Relaxed structures: Ca2InTaO6

In Ca2InTaO6, every In atom was replaced by Al, Sc, Lu or Tl. Each began in the structure of Ca2InTaO6, and the atoms and the lattice relaxed within its symmetry.

Ca2ScTaO6 (P4/mmm), unstable to distortion according to a learned potential, relaxed in PBE (Quantum ESPRESSO):
{"group": "P4/mmm", "cell": {"a": 4.014, "c": 8.119}, "sites": [["Ca", "2g", 0, 0, 0.2087], ["O", "2e", 0, 0.5, 0.5], ["O", "2f", 0, 0.5, 0], ["O", "2h", 0.5, 0.5, 0.2595], ["Sc", "1c", 0.5, 0.5, 0], ["Ta", "1d", 0.5, 0.5, 0.5]]}

Ca2TlTaO6 (P4/mmm), held on the lattice of Ca2InTaO6, relaxed in PBE (Quantum ESPRESSO):
{"group": "P4/mmm", "cell": {"a": 4.065, "c": 8.255}, "sites": [["Ca", "2g", 0, 0, 0.217], ["O", "2e", 0, 0.5, 0.5], ["O", "2f", 0, 0.5, 0], ["O", "2h", 0.5, 0.5, 0.2691], ["Ta", "1d", 0.5, 0.5, 0.5], ["Tl", "1c", 0.5, 0.5, 0]]}
